Relaxed structures: Ti3Cu2

Hydrostatic pressure was applied to Ti3Cu2. The atoms and the lattice relaxed at each pressure.

Ti3Cu2 (I4/mmm), relaxed in BLYP (VASP):
{"group": "I4/mmm", "cell": {"a": 3.141, "c": 15.791}, "sites": [["Cu", "4e", 0, 0, 0.2069], ["Ti", "2a", 0, 0, 0], ["Ti", "4e", 0, 0, 0.3879]]}

Ti3Cu2 (I4/mmm), relaxed in optPBE-vdW (VASP):
{"group": "I4/mmm", "cell": {"a": 3.105, "c": 15.642}, "sites": [["Cu", "4e", 0, 0, 0.2075], ["Ti", "2a", 0, 0, 0], ["Ti", "4e", 0, 0, 0.3871]]}

Ti3Cu2 (I4/mmm), relaxed in HSE03 (our DFT code):
{"group": "I4/mmm", "cell": {"a": 3.074, "c": 15.763}, "sites": [["Cu", "4e", 0, 0, 0.2085], ["Ti", "2a", 0, 0, 0], ["Ti", "4e", 0, 0, 0.3852]]}

Ti3Cu2 (I4/mmm), relaxed in HSE06 (our DFT code):
{"group": "I4/mmm", "cell": {"a": 3.066, "c": 15.836}, "sites": [["Cu", "4e", 0, 0, 0.2086], ["Ti", "2a", 0, 0, 0], ["Ti", "4e", 0, 0, 0.3846]]}

Ti3Cu2 (I4/mmm), relaxed in LDA (SIESTA):
{"group": "I4/mmm", "cell": {"a": 3.011, "c": 15.263}, "sites": [["Cu", "4e", 0, 0, 0.2083], ["Ti", "2a", 0, 0, 0], ["Ti", "4e", 0, 0, 0.3859]]}

Ti3Cu2 (I4/mmm), at 2 GPa, relaxed in r2SCAN (our DFT code):
{"group": "I4/mmm", "cell": {"a": 3.065, "c": 15.455}, "sites": [["Cu", "4e", 0, 0, 0.2086], ["Ti", "2a", 0, 0, 0], ["Ti", "4e", 0, 0, 0.3851]]}

Ti3Cu2 (I4/mmm), at 2 GPa, relaxed in PBEsol (our DFT code):
{"group": "I4/mmm", "cell": {"a": 3.038, "c": 15.346}, "sites": [["Cu", "4e", 0, 0, 0.2083], ["Ti", "2a", 0, 0, 0], ["Ti", "4e", 0, 0, 0.3861]]}

Ti3Cu2 (I4/mmm), at 2 GPa, relaxed in optPBE-vdW (VASP):
{"group": "I4/mmm", "cell": {"a": 3.088, "c": 15.562}, "sites": [["Cu", "4e", 0, 0, 0.2075], ["Ti", "2a", 0, 0, 0], ["Ti", "4e", 0, 0, 0.3872]]}

Ti3Cu2 (I4/mmm), at 2 GPa, relaxed in HSE03 (our DFT code):
{"group": "I4/mmm", "cell": {"a": 3.061, "c": 15.664}, "sites": [["Cu", "4e", 0, 0, 0.2085], ["Ti", "2a", 0, 0, 0], ["Ti", "4e", 0, 0, 0.3854]]}

Ti3Cu2 (I4/mmm), at 2 GPa, relaxed in HSE06 (our DFT code):
{"group": "I4/mmm", "cell": {"a": 3.053, "c": 15.739}, "sites": [["Cu", "4e", 0, 0, 0.2086], ["Ti", "2a", 0, 0, 0], ["Ti", "4e", 0, 0, 0.3847]]}

Ti3Cu2 (I4/mmm), at 2 GPa, relaxed in LDA (SIESTA):
{"group": "I4/mmm", "cell": {"a": 2.998, "c": 15.189}, "sites": [["Cu", "4e", 0, 0, 0.2082], ["Ti", "2a", 0, 0, 0], ["Ti", "4e", 0, 0, 0.3861]]}

Ti3Cu2 (I4/mmm), at 4 GPa, relaxed in r2SCAN (our DFT code):
{"group": "I4/mmm", "cell": {"a": 3.052, "c": 15.378}, "sites": [["Cu", "4e", 0, 0, 0.2085], ["Ti", "2a", 0, 0, 0], ["Ti", "4e", 0, 0, 0.3853]]}

Ti3Cu2 (I4/mmm), at 4 GPa, relaxed in PBEsol (our DFT code):
{"group": "I4/mmm", "cell": {"a": 3.024, "c": 15.278}, "sites": [["Cu", "4e", 0, 0, 0.2082], ["Ti", "2a", 0, 0, 0], ["Ti", "4e", 0, 0, 0.3863]]}

Ti3Cu2 (I4/mmm), at 4 GPa, relaxed in optPBE-vdW (VASP):
{"group": "I4/mmm", "cell": {"a": 3.073, "c": 15.485}, "sites": [["Cu", "4e", 0, 0, 0.2075], ["Ti", "2a", 0, 0, 0], ["Ti", "4e", 0, 0, 0.3874]]}

Ti3Cu2 (I4/mmm), at 4 GPa, relaxed in HSE03 (our DFT code):
{"group": "I4/mmm", "cell": {"a": 3.049, "c": 15.569}, "sites": [["Cu", "4e", 0, 0, 0.2084], ["Ti", "2a", 0, 0, 0], ["Ti", "4e", 0, 0, 0.3855]]}

Ti3Cu2 (I4/mmm), at 4 GPa, relaxed in HSE06 (our DFT code):
{"group": "I4/mmm", "cell": {"a": 3.04, "c": 15.649}, "sites": [["Cu", "4e", 0, 0, 0.2085], ["Ti", "2a", 0, 0, 0], ["Ti", "4e", 0, 0, 0.3849]]}

Ti3Cu2 (I4/mmm), at 4 GPa, relaxed in LDA (SIESTA):
{"group": "I4/mmm", "cell": {"a": 2.987, "c": 15.11}, "sites": [["Cu", "4e", 0, 0, 0.2083], ["Ti", "2a", 0, 0, 0], ["Ti", "4e", 0, 0, 0.3863]]}

Ti3Cu2 (I4/mmm), at 8 GPa, relaxed in r2SCAN (our DFT code):
{"group": "I4/mmm", "cell": {"a": 3.026, "c": 15.242}, "sites": [["Cu", "4e", 0, 0, 0.2084], ["Ti", "2a", 0, 0, 0], ["Ti", "4e", 0, 0, 0.3857]]}

Ti3Cu2 (I4/mmm), at 8 GPa, relaxed in PBEsol (our DFT code):
{"group": "I4/mmm", "cell": {"a": 2.999, "c": 15.152}, "sites": [["Cu", "4e", 0, 0, 0.2082], ["Ti", "2a", 0, 0, 0], ["Ti", "4e", 0, 0, 0.3867]]}

Ti3Cu2 (I4/mmm), at 8 GPa, relaxed in BLYP (VASP):
{"group": "I4/mmm", "cell": {"a": 3.075, "c": 15.473}, "sites": [["Cu", "4e", 0, 0, 0.2071], ["Ti", "2a", 0, 0, 0], ["Ti", "4e", 0, 0, 0.3882]]}

Ti3Cu2 (I4/mmm), at 8 GPa, relaxed in optPBE-vdW (VASP):
{"group": "I4/mmm", "cell": {"a": 3.044, "c": 15.346}, "sites": [["Cu", "4e", 0, 0, 0.2075], ["Ti", "2a", 0, 0, 0], ["Ti", "4e", 0, 0, 0.3876]]}

Ti3Cu2 (I4/mmm), at 8 GPa, relaxed in HSE03 (our DFT code):
{"group": "I4/mmm", "cell": {"a": 3.027, "c": 15.396}, "sites": [["Cu", "4e", 0, 0, 0.2083], ["Ti", "2a", 0, 0, 0], ["Ti", "4e", 0, 0, 0.3859]]}

Ti3Cu2 (I4/mmm), at 8 GPa, relaxed in HSE06 (our DFT code):
{"group": "I4/mmm", "cell": {"a": 3.018, "c": 15.478}, "sites": [["Cu", "4e", 0, 0, 0.2085], ["Ti", "2a", 0, 0, 0], ["Ti", "4e", 0, 0, 0.3852]]}

Ti3Cu2 (I4/mmm), at 8 GPa, relaxed in LDA (SIESTA):
{"group": "I4/mmm", "cell": {"a": 2.965, "c": 14.991}, "sites": [["Cu", "4e", 0, 0, 0.2081], ["Ti", "2a", 0, 0, 0], ["Ti", "4e", 0, 0, 0.3867]]}
